Crystal record: Zr2SiN4 (I-42d)

This crystal was modelled from Ge2SiN4 (I-42d; itself made from Ge3N4 by substitution) by replacing Ge by Zr.

Structure relaxed by PBEsol in the program VASP. Also run on that structure: the hybrid HSE06@PBE (GPAW). Relaxed separately: the machine-learned potential PET-MAD-S 1.6.

Computing times, on virtual CPUs of a shared server
Method | k-points | One run
PBEsol (VASP) | 6×6×6 | not given
HSE06@PBE (GPAW) | 3×3×3 | 3.8 min on 4 CPUs
PET-MAD-S 1.6 | n/a | under 1 s on 1 CPU
One run is the wall time to compute the 14-atom cell from scratch, at fixed geometry with those k-points, plus any analysis of its bands, orbitals and charges, which differs between methods.

The HSE06@PBE k-mesh misses a band edge, which was reached by a step of 0.10 eV along the PBEsol bands. In PBEsol, the valence edge lies off the points of symmetry and was only roughly located, which at times puts the hole mass 10% or more off.

data_Zr2SiN4
_symmetry_space_group_name_H-M 'I-42d'
_symmetry_Int_Tables_number 122
_cell_length_a 7.248
_cell_length_b 7.248
_cell_length_c 6.645
_cell_angle_alpha 90
_cell_angle_beta 90
_cell_angle_gamma 90
loop_
_atom_site_label
_atom_site_fract_x
_atom_site_fract_y
_atom_site_fract_z
N1 0.2918 0.0365 0.1236
Si1 0 0 0.5
Zr1 0.25 0.2953 0.375

Zr has 4 N at 2.08 to 2.17 Å; Si has 4 N at 1.75 Å.

Property | Method and value
Band gap (eV) | PBEsol gives 1.28, HSE06@PBE gives 2.60
Formation energy (eV/atom) | PBEsol gives −1.457, PET-MAD-S 1.6 gives −1.579
Volume per atom (Å³) | PBEsol gives 12.47, PET-MAD-S 1.6 gives 12.58
Bulk modulus (GPa) | PET-MAD-S 1.6 gives 181
Harmonic-mean electron mass (m_e) | PBEsol gives 0.589
Harmonic-mean hole mass (m_e) | PBEsol gives 1.05

In PBEsol the gap is indirect; the valence edge is mainly N p; the conduction edge is mainly Zr d.

At 0 K, PET-MAD-S 1.6 finds no imaginary vibration at the zone centre.